Relaxed structures from a DFT study of H on O's site in LiNbO3 (R3c)

They can include metastable forms and reference structures, such as a clean host or a free molecule. Learned potentials proposed many of the starting structures, and made any amorphous part.

A periodic cell (HLi16Nb16O47, charge +3), relaxed in HSE06:
80
Lattice="-5.1376 -8.8986 0 -10.2753 0 0 -5.1376 -2.9662 -9.2559" pbc="T T T"
Li -10.262 -2.976 -9.232
Nb -15.526 -6.06 -8.652
Nb -17.953 -10.436 -8.546
Nb -12.841 -10.413 -8.479
Nb -10.283 -5.903 -8.527
Li -10.244 -8.983 -8.02
O -9.35 -10.691 -7.659
O -14.44 -7.302 -7.651
O -14.486 -10.614 -7.621
O -17.4 -8.89 -7.637
O -12.191 -8.881 -7.64
O -9.345 -7.271 -7.57
O -11.901 -6.197 -7.644
O -6.762 -6.18 -7.622
O -14.608 -4.581 -7.639
O -9.645 -4.423 -7.618
O -11.827 -2.824 -7.647
O -6.674 -2.761 -7.51
Li -15.489 -8.967 -6.929
Li -12.645 -4.539 -6.935
Li -7.745 -4.461 -6.887
Nb -4.97 -3.317 -6.493
Nb -13.019 -7.433 -6.306
Nb -7.74 -7.478 -6.193
Nb -10.276 -2.955 -6.198
H -10.483 -7.574 -6.14
O -11.112 -7.665 -5.394
O -6.133 -4.256 -5.356
O -16.051 -10.346 -5.314
O -8.758 -8.803 -5.277
O -13.833 -8.749 -5.32
O -16.375 -7.673 -5.322
O -13.459 -5.936 -5.331
O -8.337 -5.94 -5.324
O -11.324 -4.265 -5.335
O -13.839 -3.153 -5.295
O -8.663 -3.209 -5.3
Li -5.147 -5.956 -4.606
Li -10.281 -5.788 -4.593
Li -12.85 -1.538 -4.633
Li -7.923 -1.501 -4.487
Nb -15.453 -8.9 -3.876
Nb -12.816 -4.454 -3.876
Nb -7.689 -4.469 -3.91
Nb -10.124 -8.807 -3.788
O -11.84 -9.182 -3.199
O -6.769 -9.128 -2.956
O -14.778 -7.396 -3.007
O -11.812 -5.783 -3.032
O -6.696 -5.776 -3.023
O -9.328 -4.696 -3.005
O -4.193 -4.69 -3.018
O -12.2 -2.946 -2.978
O -7.06 -2.933 -3.047
O -9.267 -1.309 -3.017
O -4.124 -1.335 -2.984
O -9.529 -7.364 -2.897
Li -10.239 -2.967 -2.455
Li -12.83 -7.475 -2.384
Li -5.13 -2.989 -2.343
Li -7.607 -7.417 -2.214
Nb -10.244 -5.948 -1.565
Nb -5.132 -5.919 -1.632
Nb -7.697 -1.545 -1.595
Nb -2.573 -1.511 -1.543
O -13.421 -8.867 -0.77
O -8.309 -8.881 -0.654
O -11.278 -7.238 -0.705
O -6.148 -7.21 -0.661
O -10.972 -4.41 -0.695
O -5.747 -4.436 -0.681
O -8.7 -2.827 -0.726
O -3.546 -2.823 -0.662
O -6.055 -1.721 -0.706
O -13.849 -6.172 -0.617
O -8.67 -6.136 -0.633
O -11.187 -1.689 -0.633
Li -15.367 -8.847 -0.331
Li -7.658 -4.46 -0.044
Li -2.645 -4.524 0

A periodic cell (HLi16Nb16O47, charge +2, net moment 1 μB), relaxed in HSE06:
80
Lattice="-5.1376 -8.8986 0 -10.2753 0 0 -5.1376 -2.9662 -9.2559" pbc="T T T"
Li -15.438 -11.852 -9.232
Li -12.818 -7.453 -9.244
Nb -15.396 -6.077 -8.671
Nb -17.976 -10.389 -8.548
Nb -12.882 -10.4 -8.527
Nb -10.294 -5.896 -8.537
O -12.256 -8.867 -7.678
O -9.267 -7.224 -7.681
O -14.505 -10.617 -7.637
O -17.384 -8.873 -7.644
O -14.422 -7.282 -7.639
O -11.89 -6.206 -7.618
O -6.811 -6.114 -7.571
O -14.62 -4.482 -7.639
O -9.666 -4.402 -7.634
O -11.873 -2.805 -7.645
O -6.669 -2.736 -7.571
O -9.353 -10.511 -7.446
Li -10.373 -8.744 -7.312
Li -15.45 -8.938 -6.92
Li -12.686 -4.545 -6.945
Li -7.76 -4.352 -6.908
Nb -4.996 -3.271 -6.478
Nb -7.637 -7.257 -6.349
Nb -12.899 -7.467 -6.208
Nb -10.322 -2.95 -6.206
H -8.908 -9.578 -6.138
O -8.782 -8.915 -5.419
O -11.216 -7.848 -5.365
O -6.171 -4.213 -5.351
O -16.089 -10.35 -5.314
O -13.895 -8.761 -5.322
O -16.395 -7.649 -5.323
O -13.463 -5.942 -5.322
O -8.399 -5.922 -5.287
O -11.332 -4.281 -5.348
O -13.843 -3.172 -5.273
O -8.693 -3.188 -5.316
Li -10.319 -5.874 -4.694
Li -5.16 -5.931 -4.579
Li -8.012 -1.514 -4.469
Li -2.563 -1.549 -4.508
Nb -15.484 -8.871 -3.893
Nb -12.862 -4.457 -3.89
Nb -7.735 -4.445 -3.906
Nb -10.25 -8.78 -3.824
O -11.903 -9.136 -3.078
O -4.188 -1.317 -3.066
O -6.83 -9.121 -2.999
O -14.827 -7.378 -3.011
O -9.575 -7.349 -2.978
O -11.844 -5.794 -3.042
O -6.72 -5.74 -3.025
O -9.362 -4.661 -2.992
O -4.216 -4.696 -3.011
O -12.232 -2.94 -3.006
O -7.114 -2.892 -3.046
O -9.319 -1.282 -3.001
Li -5.157 -2.972 -2.365
Li -10.288 -2.943 -2.438
Li -12.903 -7.407 -2.321
Li -7.662 -7.394 -2.264
Nb -10.31 -5.916 -1.586
Nb -5.181 -5.913 -1.586
Nb -7.717 -1.494 -1.587
Nb -2.601 -1.497 -1.571
O -13.518 -8.863 -0.694
O -8.367 -8.878 -0.677
O -11.333 -7.245 -0.686
O -6.199 -7.247 -0.722
O -13.849 -6.174 -0.666
O -8.704 -6.155 -0.675
O -11.019 -4.433 -0.723
O -5.804 -4.412 -0.698
O -8.692 -2.817 -0.729
O -3.613 -2.808 -0.729
O -11.245 -1.703 -0.68
O -6.091 -1.686 -0.694
Li -15.463 -8.898 -0.342
Li -2.693 -4.484 -0.064

A periodic cell (HLi16Nb16O47, charge +1), relaxed in HSE06:
80
Lattice="-5.1376 -8.8986 0 -10.2753 0 0 -5.1376 -2.9662 -9.2559" pbc="T T T"
Nb -15.441 -6.001 -8.586
Nb -10.268 -5.918 -8.551
Nb -17.987 -10.372 -8.537
Nb -12.838 -10.383 -8.527
O -14.48 -10.601 -7.66
O -17.35 -8.851 -7.666
O -12.21 -8.862 -7.659
O -14.419 -7.239 -7.662
O -9.252 -7.227 -7.672
O -11.896 -6.176 -7.663
O -14.731 -4.41 -7.679
O -9.654 -4.404 -7.658
O -11.854 -2.786 -7.664
O -9.354 -10.577 -7.643
O -6.754 -6.126 -7.642
O -6.696 -2.777 -7.625
Li -10.254 -8.853 -7.027
Li -12.753 -4.5 -6.975
Li -15.42 -8.914 -6.938
Li -7.737 -4.428 -6.943
Nb -5.042 -3.123 -6.359
Nb -12.847 -7.429 -6.223
Nb -7.715 -7.414 -6.226
Nb -10.285 -2.951 -6.225
H -10.845 -10.378 -5.386
O -13.863 -8.73 -5.352
O -8.74 -8.732 -5.36
O -11.209 -7.699 -5.351
O -13.462 -5.899 -5.358
O -11.3 -4.271 -5.359
O -16.06 -10.337 -5.35
O -16.363 -7.626 -5.342
O -8.334 -5.887 -5.348
O -6.131 -4.206 -5.343
O -13.794 -3.152 -5.328
O -8.659 -3.179 -5.334
Li -10.287 -5.913 -4.667
Li -7.708 -10.375 -4.643
Li -15.405 -5.936 -4.606
Li -7.816 -1.488 -4.568
Nb -15.427 -8.889 -3.91
Nb -10.23 -8.862 -3.897
Nb -12.826 -4.452 -3.898
Nb -7.725 -4.444 -3.899
O -11.892 -9.163 -3.099
O -4.14 -1.32 -3.056
O -6.787 -9.118 -3.036
O -14.788 -7.377 -3.031
O -9.621 -7.369 -3.007
O -11.834 -5.773 -3.031
O -6.706 -5.75 -3.042
O -9.354 -4.663 -3.023
O -4.198 -4.677 -3.044
O -12.201 -2.939 -3.018
O -7.088 -2.926 -3.031
O -9.281 -1.299 -3.032
Li -5.136 -2.973 -2.354
Li -10.268 -2.946 -2.355
Li -12.849 -7.428 -2.345
Li -7.669 -7.412 -2.301
Nb -10.272 -5.934 -1.585
Nb -5.141 -5.921 -1.599
Nb -7.702 -1.484 -1.599
Nb -2.57 -1.477 -1.594
O -8.339 -8.858 -0.716
O -13.465 -8.844 -0.739
O -11.278 -7.234 -0.721
O -6.156 -7.236 -0.728
O -13.792 -6.145 -0.706
O -8.655 -6.135 -0.701
O -10.925 -4.393 -0.702
O -5.769 -4.401 -0.731
O -8.709 -2.788 -0.723
O -3.575 -2.79 -0.726
O -11.214 -1.687 -0.707
O -6.074 -1.688 -0.713
Li -15.412 -8.881 -0.113
Li -10.274 -8.892 0.001
Li -2.614 -4.456 -0.015
Li -7.681 -4.436 -0.017

A periodic cell (HLi16Nb16O47, net moment 1 μB), relaxed in HSE06:
80
Lattice="-5.1376 -8.8986 0 -10.2753 0 0 -5.1376 -2.9662 -9.2559" pbc="T T T"
Nb -17.96 -10.365 -8.576
Nb -12.841 -10.379 -8.533
Nb -15.419 -5.948 -8.541
Nb -10.268 -5.914 -8.548
O -14.481 -10.594 -7.665
O -9.327 -10.575 -7.713
O -12.2 -8.861 -7.658
O -17.339 -8.848 -7.666
O -14.409 -7.261 -7.663
O -9.266 -7.239 -7.683
O -11.898 -6.16 -7.662
O -9.637 -4.41 -7.656
O -11.842 -2.789 -7.685
O -6.774 -6.147 -7.646
O -14.754 -4.462 -7.636
O -6.71 -2.773 -7.623
Li -15.423 -8.905 -6.957
Li -10.24 -8.873 -7.041
Li -12.794 -4.471 -6.97
Li -7.695 -4.435 -6.918
Nb -5.06 -2.994 -6.31
Nb -12.854 -7.424 -6.231
Nb -7.721 -7.422 -6.237
Nb -10.293 -2.952 -6.229
O -16.066 -10.332 -5.354
O -8.754 -8.76 -5.381
O -13.47 -5.897 -5.358
O -11.306 -4.273 -5.368
H -10.932 -10.363 -5.285
O -13.862 -8.729 -5.35
O -11.218 -7.693 -5.35
O -16.373 -7.627 -5.336
O -8.375 -5.926 -5.348
O -6.236 -4.267 -5.308
O -8.688 -3.167 -5.325
O -13.775 -3.125 -5.32
Li -5.153 -5.897 -4.653
Li -7.709 -10.371 -4.642
Li -10.285 -5.9 -4.644
Li -7.808 -1.496 -4.554
Nb -15.425 -8.886 -3.913
Nb -10.236 -8.863 -3.901
Nb -7.65 -4.465 -3.949
Nb -12.836 -4.443 -3.911
O -11.897 -9.158 -3.09
O -11.842 -5.763 -3.051
O -4.206 -4.668 -3.051
O -6.784 -9.115 -3.034
O -14.777 -7.382 -3.032
O -9.615 -7.383 -3.021
O -6.704 -5.78 -3.014
O -9.352 -4.687 -3.043
O -12.2 -2.936 -3.015
O -7.096 -2.934 -3.014
O -9.287 -1.304 -3.035
O -4.139 -1.318 -3.048
Li -10.252 -2.978 -2.36
Li -5.139 -2.969 -2.358
Li -12.825 -7.421 -2.337
Li -7.681 -7.412 -2.29
Nb -10.248 -5.881 -1.614
Nb -5.142 -5.926 -1.603
Nb -7.701 -1.496 -1.606
Nb -2.561 -1.479 -1.596
O -13.464 -8.852 -0.756
O -11.272 -7.222 -0.755
O -8.335 -8.856 -0.719
O -6.136 -7.243 -0.714
O -13.777 -6.129 -0.73
O -8.64 -6.136 -0.706
O -10.925 -4.397 -0.718
O -5.77 -4.407 -0.728
O -8.712 -2.786 -0.714
O -3.571 -2.788 -0.727
O -11.213 -1.683 -0.697
O -6.07 -1.69 -0.714
Li -15.386 -8.885 -0.06
Li -10.278 -8.87 -0.022
Li -7.693 -4.441 -0.013
Li -2.583 -4.448 -0.015

A periodic cell (HLi16Nb16O47, charge +3), relaxed in DD-RSH-CAM:
80
Lattice="-5.1376 -8.8986 0 -10.2753 0 0 -5.1376 -2.9662 -9.2559" pbc="T T T"
Li -10.258 -2.981 -9.226
Nb -15.525 -6.064 -8.653
Nb -17.956 -10.437 -8.548
Nb -12.834 -10.414 -8.48
Nb -10.278 -5.914 -8.524
Li -10.24 -8.987 -8.004
O -9.339 -10.708 -7.666
O -11.819 -2.805 -7.652
O -14.465 -10.634 -7.618
O -17.42 -8.902 -7.635
O -12.202 -8.885 -7.645
O -14.429 -7.288 -7.646
O -9.325 -7.264 -7.582
O -11.883 -6.21 -7.638
O -6.746 -6.201 -7.626
O -14.633 -4.583 -7.629
O -9.667 -4.433 -7.617
O -6.66 -2.747 -7.517
Li -15.493 -8.977 -6.93
Li -12.633 -4.545 -6.945
Li -7.753 -4.462 -6.88
Nb -4.978 -3.319 -6.501
Nb -13.02 -7.43 -6.31
Nb -7.739 -7.481 -6.194
Nb -10.277 -2.955 -6.203
H -10.504 -7.588 -6.1
O -11.13 -7.678 -5.376
O -6.14 -4.235 -5.369
O -16.03 -10.352 -5.316
O -8.77 -8.78 -5.273
O -13.842 -8.726 -5.321
O -16.39 -7.694 -5.321
O -13.444 -5.941 -5.338
O -8.316 -5.946 -5.33
O -11.334 -4.245 -5.337
O -13.861 -3.165 -5.306
O -8.679 -3.227 -5.3
Li -5.152 -5.957 -4.598
Li -10.281 -5.762 -4.594
Li -12.861 -1.541 -4.647
Li -7.947 -1.494 -4.475
Nb -15.455 -8.902 -3.879
Nb -12.819 -4.455 -3.881
Nb -7.689 -4.465 -3.912
Nb -10.125 -8.798 -3.774
O -11.823 -9.189 -3.188
O -6.753 -9.142 -2.953
O -14.805 -7.398 -3.007
O -11.802 -5.755 -3.032
O -6.684 -5.751 -3.023
O -9.313 -4.706 -3.01
O -4.18 -4.706 -3.013
O -12.224 -2.948 -2.987
O -7.084 -2.933 -3.047
O -9.258 -1.292 -3.02
O -4.114 -1.313 -2.976
O -9.543 -7.357 -2.884
Li -10.239 -2.964 -2.471
Li -12.84 -7.469 -2.385
Li -5.131 -2.985 -2.346
Li -7.599 -7.413 -2.214
Nb -10.239 -5.946 -1.56
Nb -5.13 -5.918 -1.63
Nb -7.694 -1.546 -1.593
Nb -2.571 -1.511 -1.543
O -13.405 -8.87 -0.771
O -8.284 -8.887 -0.653
O -11.283 -7.214 -0.703
O -6.151 -7.195 -0.668
O -10.946 -4.407 -0.689
O -5.727 -4.443 -0.675
O -8.7 -2.808 -0.723
O -3.548 -2.803 -0.661
O -6.068 -1.743 -0.704
O -13.858 -6.185 -0.619
O -8.677 -6.149 -0.631
O -11.192 -1.71 -0.632
Li -15.366 -8.845 -0.36
Li -7.65 -4.464 -0.046
Li -2.649 -4.53 -0.011

A periodic cell (HLi16Nb16O47, charge +2, net moment 1 μB), relaxed in DD-RSH-CAM:
80
Lattice="-5.1376 -8.8986 0 -10.2753 0 0 -5.1376 -2.9662 -9.2559" pbc="T T T"
Li -15.436 -11.856 -9.233
Li -12.809 -7.458 -9.244
Nb -15.378 -6.078 -8.673
Nb -17.987 -10.386 -8.537
Nb -12.876 -10.402 -8.529
Nb -10.294 -5.904 -8.536
O -12.263 -8.874 -7.682
O -9.267 -7.223 -7.674
O -14.485 -10.639 -7.635
O -17.404 -8.883 -7.645
O -14.413 -7.272 -7.629
O -11.875 -6.221 -7.616
O -6.808 -6.129 -7.561
O -14.618 -4.484 -7.624
O -9.691 -4.413 -7.635
O -11.871 -2.782 -7.648
O -6.656 -2.728 -7.584
O -9.341 -10.532 -7.453
Li -10.375 -8.744 -7.331
Li -15.446 -8.942 -6.918
Li -12.674 -4.558 -6.948
Li -7.763 -4.344 -6.908
Nb -4.999 -3.282 -6.493
Nb -7.635 -7.241 -6.352
Nb -12.895 -7.476 -6.208
Nb -10.324 -2.949 -6.211
H -8.895 -9.555 -6.093
O -8.786 -8.893 -5.391
O -11.234 -7.882 -5.356
O -11.342 -4.26 -5.354
O -6.178 -4.198 -5.373
O -16.069 -10.357 -5.315
O -13.905 -8.746 -5.325
O -16.416 -7.665 -5.323
O -13.433 -5.954 -5.32
O -8.382 -5.925 -5.291
O -13.867 -3.19 -5.279
O -8.709 -3.206 -5.318
Li -10.302 -5.838 -4.684
Li -5.156 -5.937 -4.566
Li -2.573 -1.555 -4.498
Li -8.047 -1.518 -4.463
Nb -15.491 -8.87 -3.899
Nb -12.862 -4.46 -3.898
Nb -7.733 -4.434 -3.902
Nb -10.258 -8.767 -3.807
O -11.891 -9.141 -3.051
O -7.127 -2.885 -3.062
O -4.183 -1.291 -3.055
O -6.812 -9.138 -2.993
O -14.851 -7.382 -3.013
O -9.593 -7.34 -2.972
O -11.83 -5.766 -3.043
O -6.707 -5.712 -3.028
O -9.34 -4.67 -2.996
O -4.201 -4.713 -3.011
O -12.258 -2.943 -3.013
O -9.312 -1.263 -3.009
Li -10.292 -2.942 -2.451
Li -5.15 -2.962 -2.367
Li -12.91 -7.398 -2.316
Li -7.662 -7.387 -2.263
Nb -10.316 -5.916 -1.571
Nb -5.179 -5.912 -1.591
Nb -7.719 -1.489 -1.584
Nb -2.599 -1.499 -1.567
O -13.509 -8.873 -0.695
O -8.342 -8.885 -0.674
O -11.339 -7.23 -0.694
O -6.208 -7.224 -0.734
O -13.859 -6.192 -0.665
O -8.717 -6.167 -0.668
O -11.01 -4.439 -0.727
O -5.783 -4.42 -0.694
O -8.693 -2.808 -0.742
O -3.618 -2.794 -0.724
O -11.252 -1.716 -0.684
O -6.109 -1.706 -0.689
Li -15.47 -8.894 -0.401
Li -2.695 -4.486 -0.069

A periodic cell (HLi16Nb16O47, charge +1), relaxed in DD-RSH-CAM:
80
Lattice="-5.1376 -8.8986 0 -10.2753 0 0 -5.1376 -2.9662 -9.2559" pbc="T T T"
Nb -15.439 -6.004 -8.585
Nb -17.985 -10.373 -8.537
Nb -12.836 -10.385 -8.525
Nb -10.268 -5.92 -8.55
O -14.465 -10.618 -7.657
O -17.372 -8.856 -7.663
O -12.229 -8.867 -7.657
O -14.411 -7.222 -7.661
O -9.246 -7.209 -7.67
O -11.882 -6.191 -7.66
O -14.749 -4.415 -7.677
O -9.677 -4.409 -7.656
O -11.846 -2.767 -7.662
O -9.338 -10.596 -7.644
O -6.738 -6.144 -7.641
O -6.688 -2.764 -7.63
Li -10.251 -8.853 -7.037
Li -12.747 -4.503 -6.984
Li -7.74 -4.43 -6.952
Li -15.42 -8.916 -6.944
Nb -5.044 -3.131 -6.364
Nb -12.845 -7.433 -6.222
Nb -7.716 -7.414 -6.225
Nb -10.286 -2.951 -6.225
H -10.837 -10.384 -5.395
O -8.749 -8.707 -5.353
O -13.439 -5.906 -5.355
O -11.307 -4.251 -5.357
O -16.041 -10.342 -5.346
O -13.873 -8.708 -5.348
O -11.222 -7.713 -5.346
O -16.379 -7.644 -5.34
O -8.313 -5.891 -5.346
O -6.136 -4.192 -5.349
O -13.81 -3.171 -5.332
O -8.674 -3.196 -5.332
Li -7.712 -10.376 -4.652
Li -10.285 -5.907 -4.672
Li -15.403 -5.94 -4.61
Li -7.831 -1.486 -4.567
Nb -15.429 -8.889 -3.909
Nb -10.232 -8.851 -3.89
Nb -12.827 -4.452 -3.898
Nb -7.723 -4.442 -3.9
O -11.878 -9.173 -3.094
O -4.133 -1.293 -3.053
O -6.774 -9.134 -3.033
O -14.811 -7.382 -3.028
O -9.639 -7.365 -2.999
O -11.826 -5.75 -3.026
O -6.698 -5.729 -3.04
O -9.336 -4.677 -3.018
O -4.183 -4.693 -3.042
O -12.223 -2.943 -3.018
O -7.11 -2.928 -3.029
O -9.277 -1.279 -3.028
Li -5.135 -2.971 -2.363
Li -10.269 -2.945 -2.364
Li -12.852 -7.424 -2.349
Li -7.666 -7.41 -2.306
Nb -10.27 -5.929 -1.58
Nb -5.141 -5.921 -1.598
Nb -7.702 -1.485 -1.598
Nb -2.569 -1.478 -1.593
O -8.318 -8.862 -0.714
O -13.444 -8.849 -0.737
O -11.283 -7.212 -0.718
O -6.161 -7.217 -0.726
O -13.806 -6.16 -0.703
O -8.667 -6.15 -0.697
O -10.903 -4.394 -0.697
O -5.747 -4.405 -0.729
O -8.715 -2.769 -0.721
O -3.582 -2.77 -0.724
O -11.226 -1.705 -0.706
O -6.088 -1.705 -0.71
Li -15.411 -8.883 -0.128
Li -10.273 -8.892 -0.006
Li -2.616 -4.456 -0.022
Li -7.678 -4.436 -0.024

A periodic cell (HLi16Nb16O47, net moment 1 μB), relaxed in DD-RSH-CAM:
80
Lattice="-5.1376 -8.8986 0 -10.2753 0 0 -5.1376 -2.9662 -9.2559" pbc="T T T"
Nb -17.958 -10.365 -8.576
Nb -12.841 -10.381 -8.529
Nb -15.42 -5.951 -8.541
Nb -10.267 -5.913 -8.546
O -14.466 -10.61 -7.661
O -9.314 -10.594 -7.72
O -17.36 -8.855 -7.666
O -12.22 -8.865 -7.654
O -14.404 -7.242 -7.664
O -9.258 -7.221 -7.681
O -11.885 -6.176 -7.66
O -9.66 -4.414 -7.651
O -11.829 -2.769 -7.683
O -6.76 -6.167 -7.647
O -14.77 -4.461 -7.647
O -6.698 -2.757 -7.624
Li -10.235 -8.868 -7.057
Li -15.425 -8.904 -6.962
Li -12.792 -4.473 -6.976
Li -7.692 -4.438 -6.917
Nb -5.062 -2.997 -6.317
Nb -12.858 -7.423 -6.229
Nb -7.723 -7.421 -6.237
Nb -10.291 -2.95 -6.227
O -16.047 -10.336 -5.352
O -8.765 -8.742 -5.38
O -13.448 -5.9 -5.356
O -11.317 -4.251 -5.366
H -10.908 -10.376 -5.291
O -13.872 -8.708 -5.348
O -11.234 -7.706 -5.345
O -16.391 -7.649 -5.332
O -8.362 -5.934 -5.347
O -6.245 -4.273 -5.31
O -8.701 -3.184 -5.321
O -13.8 -3.147 -5.314
Li -7.716 -10.376 -4.651
Li -5.155 -5.902 -4.655
Li -10.281 -5.886 -4.643
Li -7.825 -1.494 -4.55
Nb -7.64 -4.461 -3.95
Nb -15.425 -8.885 -3.912
Nb -10.237 -8.856 -3.894
Nb -12.84 -4.443 -3.908
O -11.882 -9.17 -3.084
O -11.834 -5.74 -3.051
O -6.771 -9.132 -3.03
O -14.803 -7.384 -3.03
O -9.632 -7.383 -3.018
O -6.696 -5.758 -3.005
O -9.339 -4.708 -3.042
O -4.196 -4.685 -3.047
O -12.224 -2.937 -3.015
O -7.111 -2.933 -3.019
O -9.276 -1.287 -3.041
O -4.132 -1.295 -3.047
Li -10.25 -2.979 -2.373
Li -5.135 -2.965 -2.361
Li -12.826 -7.415 -2.337
Li -7.679 -7.409 -2.292
Nb -10.245 -5.881 -1.616
Nb -5.14 -5.923 -1.597
Nb -7.702 -1.496 -1.603
Nb -2.561 -1.48 -1.591
O -13.441 -8.855 -0.758
O -11.278 -7.202 -0.757
O -8.313 -8.856 -0.716
O -6.147 -7.221 -0.711
O -8.651 -6.152 -0.699
O -13.787 -6.145 -0.731
O -10.9 -4.395 -0.719
O -5.748 -4.409 -0.723
O -8.718 -2.771 -0.717
O -3.58 -2.767 -0.723
O -11.227 -1.698 -0.699
O -6.085 -1.709 -0.71
Li -15.384 -8.879 -0.076
Li -10.278 -8.869 -0.025
Li -7.691 -4.442 -0.016
Li -2.582 -4.448 -0.02
